Magnetic moments of V3Mn3Ga5 (P63/mmc)

The starting structure is that of V6Ga5 (P63/mmc), with the V on one of its sites replaced by Mn.

Method
VASP relaxed the atoms and the lattice in PBE, with PBE PAW potentials (V_pv, Mn_pv, Ga_d), a 520 eV cutoff, Gaussian smearing of 0.1 eV and 4×4×5 k-points along the computed cell's own vectors. The spins are collinear and spin–orbit coupling is left out, so no moment has an orbital part. An atom's moment is the part within a sphere round it, so the atoms' moments needn't add up to the cell's. In a test, such moments on V to Ni lay typically 0.2 to 0.4 μB from measured ordered moments. In a test, a search of spin orders like the one below ended with antiparallel spins for three in four known antiferromagnets, and with parallel ones for seven in eight ferromagnets.

Computing times, on virtual CPUs of a shared server
Method | k-points | Work | Runs | Total CPU time
PBE (VASP) | 4×4×5 | 1 cell of 22 atoms, relaxed | 4 | 5 h
A total includes any relaxation, mostly from another method's geometry, and further runs for band edges, spin states, other properties or references, whose cells and meshes can differ.

The PBE formation energy is against the pure elements, each relaxed by the same method, and has no fitted corrections. In a test on known compounds, such values lay typically 0.05 eV per atom from measured enthalpies, and over 0.18 in one case of ten. It doesn't show whether the crystal is stable against other compounds.

Structure
The crystal is hexagonal, P63/mmc (No. 194), with a = 8.433 Å, c = 5.136 Å. These and the sites are of the conventional cell, and the computed one has 22 atoms.

Element | Site | Position | Spin moment in PBE (μB)
V | 6g | 0, 1/2, 0 | −0.77
Mn | 6h | 0.1594, 0.3188, 1/4 | 2.67
Ga | 2a | 0, 0, 0 | −0.11
Ga | 6h | 0.3932, 0.1966, 1/4 | −0.04
Ga | 2c | 1/3, 2/3, 1/4 | −0.06

Results
Property | Method and value
Net spin moment of the 22-atom cell | PBE gives 10.22 μB
Formation energy | PBE gives −0.110 eV/atom
Volume | PBE gives 14.38 Å³ per atom

In PBE the state given has antiparallel spins that don't cancel, and no gap or one of under 0.1 eV. Its spins started with sizes of 2.5 μB on V and 4 μB on Mn. The crystal was first relaxed from a start with parallel spins, and two other patterns of signs were then tried at that geometry. The first state is the one given. The nearest other had antiparallel spins that don't cancel, with a net moment of 7.05 μB for this cell, and lay 34 meV per atom of Mn or V above it. An order that wasn't tried may lie lower. The relaxation kept the symmetry of the atoms and their starting spins. Any distortions of under 0.02 Å were then averaged out.